Crystal record: CuGaSe2O6 (Pm)

This crystal was modelled from CuInSe2O6 (Pm; itself made from PbSeO3 by substitution) by replacing In by Ga.

The geometry is from LDA (VASP, 520 eV cutoff) under symmetry constraints. Single-point runs followed with the hybrid HSE06 (VASP) and r2SCAN (VASP).

Computing times, on virtual CPUs of a shared server
Method | k-points | One run
LDA (VASP) | 10×6×5 | 4.6 min on 1 CPU
r2SCAN (VASP) | 10×6×5 | 4.4 min on 6 CPUs
HSE06 (VASP) | 6×3×3 | 7.5 min on 16 CPUs
One run is the wall time to compute the 10-atom cell from scratch, at fixed geometry with those k-points, plus any analysis of its bands, orbitals and charges, which differs between methods.

A machine-learned potential finds that this structure, once disturbed, distorts and gains at least 136 meV per atom. The HSE06 k-mesh misses a band edge, which was reached by a step of 0.09 eV along the LDA bands. In LDA, the conduction edge lies off the points of symmetry and was only roughly located, which at times puts the electron mass 10% or more off.

The crystal is monoclinic, Pm (No. 6), with a = 3.286 Å, b = 5.775 Å, c = 6.175 Å, β = 91.5°. Its sites are O 2c (0.293, 0.224, 0.314), 2c (0.794, 0.197, 0.646), 1b (0.276, 1/2, 0.963), 1a (0.751, 0, 0.038); Cu 1b (0.853, 1/2, 0.691); Se 1a (0.056, 0, 0.819), 1b (0.094, 1/2, 0.215); Ga 1a (0.796, 0, 0.354). Ga has 7 O at 1.96 to 2.13 Å; Se has 3 O at 1.68 to 1.82 Å.

Band gap (eV): LDA gives 0.32, HSE06 gives 1.20, r2SCAN gives 0.40
Formation energy (eV/atom): LDA gives −1.069
Volume per atom (Å³): LDA gives 11.72
Harmonic-mean electron mass (m_e): LDA gives 0.570, r2SCAN gives 0.611
Harmonic-mean hole mass (m_e): LDA gives 1.25, r2SCAN gives 1.29
Highest TO phonon at Γ (cm⁻¹): LDA gives 840

In LDA the gap is indirect; the valence edge is mainly Cu d and O p. The machine-learned potential SevenNet-l3i5 has no result, as it relaxes the crystal to another structure.

At 0 K, LDA finds it unstable, with imaginary vibration at the zone centre (down to 94i cm⁻¹).